Relaxed structures: Sb3AsS6

Sheets with different numbers of (001) layers were taken from layered Sb3AsS6, stacked as in the bulk. Indices refer to the conventional cell of the ordered crystal (Pmc21). Each sheet stands free in vacuum, and its atoms and in-plane lattice relaxed.

Sb3AsS6 (Pmc21), relaxed in rVV10 (our DFT code):
{"group": "Pmc2_1", "cell": {"a": 3.851, "b": 11.056, "c": 11.64}, "sites": [["As", "2b", 0.5, 0.4291, 0.9167], ["S", "2a", 0, 0.0604, 0.6736], ["S", "2a", 0, 0.3125, 0.8429], ["S", "2a", 0, 0.3873, 0.5106], ["S", "2b", 0.5, 0.1276, 0.4157], ["S", "2b", 0.5, 0.2012, 0.0918], ["S", "2b", 0.5, 0.4499, 0.2529], ["Sb", "2a", 0, 0.0848, 0.9963], ["Sb", "2a", 0, 0.2863, 0.317], ["Sb", "2b", 0.5, 0.2207, 0.6138]]}

Sb3AsS6 (Pmc21), relaxed in vdW-DF2 (VASP):
{"group": "Pmc2_1", "cell": {"a": 3.93, "b": 11.543, "c": 12.209}, "sites": [["As", "2b", 0.5, 0.4272, 0.9094], ["S", "2a", 0, 0.0638, 0.6673], ["S", "2a", 0, 0.3127, 0.8425], ["S", "2a", 0, 0.3829, 0.511], ["S", "2b", 0.5, 0.1318, 0.4154], ["S", "2b", 0.5, 0.1975, 0.0928], ["S", "2b", 0.5, 0.4482, 0.2576], ["Sb", "2a", 0, 0.0843, 0.0043], ["Sb", "2a", 0, 0.2883, 0.3242], ["Sb", "2b", 0.5, 0.22, 0.6067]]}

Sb3AsS6 (Pmc21), relaxed in r2SCAN+D3(BJ) (our DFT code):
{"group": "Pmc2_1", "cell": {"a": 3.761, "b": 11.038, "c": 11.515}, "sites": [["As", "2b", 0.5, 0.4294, 0.9149], ["S", "2a", 0, 0.063, 0.6693], ["S", "2a", 0, 0.3147, 0.8438], ["S", "2a", 0, 0.3836, 0.5106], ["S", "2b", 0.5, 0.1321, 0.4154], ["S", "2b", 0.5, 0.1966, 0.0931], ["S", "2b", 0.5, 0.4495, 0.2556], ["Sb", "2a", 0, 0.0825, 0.9987], ["Sb", "2a", 0, 0.286, 0.3184], ["Sb", "2b", 0.5, 0.2235, 0.6115]]}

A sheet of Sb3AsS6 (Pmc21), 1 layer, relaxed in rVV10 (our DFT code):
10
Lattice="3.8327 0 0 0 9.8573 0 0 0 17.8977" pbc="T T F"
S 1.916 5.46 6.175
Sb 0 7.093 7.179
S 0 2.622 7.273
As 1.916 4.027 8.103
S 1.916 8.758 8.573
S 0 5.747 9.251
Sb 0 1.177 9.638
S 1.916 2.559 10.655
Sb 1.916 7.631 10.824
S 0 9.094 11.807

A sheet of Sb3AsS6 (Pmc21), 1 layer, relaxed in vdW-DF2 (VASP):
10
Lattice="3.9191 0 0 0 10.4768 0 0 0 17.8977" pbc="T T F"
S 1.96 5.785 6.179
Sb 0 7.491 7.212
S 0 2.9 7.267
As 1.96 4.343 8.075
S 1.96 9.208 8.529
S 0 6.137 9.298
Sb 0 1.287 9.585
S 1.96 2.563 10.704
Sb 1.96 8.176 10.858
S 0 9.684 11.768

A sheet of Sb3AsS6 (Pmc21), 2 layers, relaxed in rVV10 (our DFT code):
20
Lattice="3.8273 0 0 0 10.8604 0 0 0 23.7198" pbc="T T F"
S 1.914 6.023 6.366
Sb 0 7.731 7.239
S 0 3.29 7.257
As 1.914 4.502 8.181
S 1.914 9.531 8.405
Sb 0 0.957 9.336
S 0 6.626 9.448
S 1.914 2.308 10.395
Sb 1.914 8.472 10.703
S 0 10.257 11.416
S 1.914 4.961 12.313
Sb 0 3.142 13.092
S 0 7.571 13.409
S 1.914 1.403 14.263
As 1.914 6.195 14.281
S 0 4.356 15.287
Sb 0 9.693 15.307
S 1.914 8.54 16.524
Sb 1.914 2.323 16.579
S 0 0.723 17.371

A sheet of Sb3AsS6 (Pmc21), 2 layers, relaxed in vdW-DF2 (VASP):
20
Lattice="3.9101 0 0 0 11.226 0 0 0 23.7198" pbc="T T F"
S 1.955 6.254 6.141
S 0 3.397 6.997
Sb 0 7.993 7.069
As 1.955 4.643 7.896
S 1.955 9.824 8.228
Sb 0 1.02 9.288
S 0 6.883 9.304
S 1.955 2.372 10.337
Sb 1.955 8.766 10.547
S 0 10.566 11.307
S 1.955 5.137 12.402
Sb 0 3.274 13.27
S 0 7.856 13.531
S 1.955 1.535 14.437
As 1.955 6.365 14.386
S 0 4.572 15.437
Sb 0 9.862 15.425
S 1.955 8.802 16.727
Sb 1.955 2.354 16.842
S 0 0.786 17.6

A sheet of Sb3AsS6 (Pmc21), 2 layers, relaxed in r2SCAN+D3(BJ) (our DFT code):
20
Lattice="3.7412 0 0 0 10.9498 0 0 0 23.7198" pbc="T T F"
S 1.871 6.052 6.521
Sb 0 7.796 7.315
S 0 3.364 7.391
As 1.871 4.566 8.272
S 1.871 9.527 8.447
Sb 0 0.923 9.398
S 0 6.743 9.5
S 1.871 2.225 10.45
Sb 1.871 8.507 10.703
S 0 10.294 11.374
S 1.871 5.007 12.325
Sb 0 3.186 13.069
S 0 7.583 13.415
S 1.871 1.494 14.188
As 1.871 6.242 14.22
S 0 4.321 15.238
Sb 0 9.832 15.257
Sb 1.871 2.388 16.46
S 1.871 8.708 16.454
S 0 0.74 17.177
